Cs2Hg3Zr2S8 (P-1)

Cs2Hg3Zr2S8 was built from Cs2Hg3Sn2S8 (P-1) by replacing Sn by Zr.

We optimised the atoms and lattice with plane-wave HSE06, keeping the symmetry. For comparison we relaxed it with r2SCAN and the machine-learned potential MACE-MPA-0.

Computing times, on virtual CPUs of a shared Intel Xeon server
Method | k-points | One run
HSE06 | 2×2×2 | 3 min on 2 CPUs
r2SCAN | 4×4×3 | 4.8 min on 2 CPUs
r2SCAN+rVV10 | 4×4×3 | 3.5 min on 2 CPUs
HSE12s | 3×3×2 | 3.5 min on 4 CPUs
MACE-MPA-0 | n/a | 1 s on 1 CPU
One run is the wall time to compute the 15-atom cell from scratch, at fixed geometry with those k-points, plus any analysis of its bands, orbitals and charges, which differs between methods. Semilocal runs correct the energies, forces and stresses of HSE06 and HSE12s for a coarse k-mesh, and a single run's time leaves them out.

Spin-orbit coupling is left out of the properties listed below, though the crystal holds Hg. The formation energy's elemental references include the S8 molecule. The HSE06 k-mesh is coarse, which can put its gap about 0.1 eV off.

Property | HSE06 | r2SCAN | MACE-MPA-0
Band gap (eV) | 3.07 | 2.43 | n/a
Formation energy (eV/atom) | −1.052 | −1.114 | −0.907
Volume per atom (Å³) | 31.39 | 30.29 | 32.77
Bulk modulus (GPa) | n/a | n/a | 12
Harmonic-mean hole mass (m_e) | n/a | 2.38 | n/a

At 0 K, HSE06 finds no imaginary vibration at the zone centre, though PBEsol in a DFT program finds a vibration that is very soft or unstable.

data_Cs2Hg3Zr2S8
_symmetry_space_group_name_H-M 'P-1'
_symmetry_Int_Tables_number 2
_cell_length_a 6.808
_cell_length_b 8.197
_cell_length_c 9.355
_cell_angle_alpha 106.77
_cell_angle_beta 93.49
_cell_angle_gamma 107.38
loop_
_atom_site_label
_atom_site_fract_x
_atom_site_fract_y
_atom_site_fract_z
S1 0.9961 0.2877 0.0033
S2 0.1739 0.6479 0.3878
S3 0.2082 0.1268 0.3814
S4 0.4161 0.12 0.8322
Zr1 0.2402 0.8452 0.2369
Cs1 0.6102 0.4564 0.2531
Hg1 0 0 0
Hg2 0.7984 0.0734 0.4087